Y2InGaAl3Sb7 (Cm)

Y2InGaAl3Sb7 was built from In3GaAl3N7 (Cm; itself made from AlN by substitution) by replacing 66.7% of the In by Y in an ordered pattern, then replacing N by Sb.

VASP relaxed the cell in r2SCAN, with PBE PAW potentials (Al, Ga_d, Y_sv, In_d, Sb), a 520 eV cutoff, Gaussian smearing of 0.02 eV. That geometry also served for the hybrid HSE06 (VASP). A copy was also relaxed with PBEsol (VASP).

Computing times, on virtual CPUs of a shared Intel Xeon server
Method | k-points | One run
r2SCAN (VASP) | 6×6×3 | 4.7 min on 8 CPUs
PBEsol (VASP) | 6×6×3 | 3.7 min on 4 CPUs
LAK (VASP) | 6×6×3 | 15 min on 4 CPUs
r2SCANh (VASP) | 3×3×2 | 6.3 min on 16 CPUs
HSE06 (VASP) | 3×3×2 | 7.3 min on 16 CPUs
G0W0@r2SCAN (VASP) | 3×3×1 | 60 min on 16 CPUs
One run is the wall time to compute the 14-atom cell from scratch, at fixed geometry with those k-points, plus any analysis of its bands, orbitals and charges, which differs between methods.

An atom moved by 1.1 Å as the cell relaxed, so its bonds may not be those that it was built with. The cell's proportions changed by 23% as it relaxed. Spin-orbit coupling is left out of the properties listed below, though the crystal holds Sb.

The crystal is monoclinic (Cm). Its primitive cell in POSCAR format:
Y2InGaAl3Sb7
1.0
0 -4.47 0
-10.4131 2.235 -0.4714
3.9082 0 -9.099
Sb Al Ga Y In
7 3 1 2 1
Direct
0.1603 0.3207 0.1913
0.8564 0.7128 0.3102
0.5495 0.099 0.3938
0.3045 0.6091 0.5852
0.0032 0.0063 0.7895
0.7095 0.4191 0.8581
0.4093 0.8187 0.9847
0.7196 0.4393 0.1438
0.4115 0.8231 0.253
0.2785 0.5571 0.8309
0.8768 0.7536 0.5916
0.0062 0.0124 0.1168
0.1537 0.3074 0.5
0.5607 0.1215 0.701

At 0 K, the machine-learned potential PET-OMat-S+D3(BJ) finds no imaginary vibration in a supercell of 56 atoms.

Property | r2SCAN | HSE06 | PBEsol
Band gap (eV) | 0.11 | 0.28 | 0.00
Formation energy (eV/atom) | −0.360 | n/a | −0.227
Volume per atom (Å³) | 30.84 | n/a | 29.17

evGW0@r2SCAN in the program VASP has no result, as it failed a test of convergence.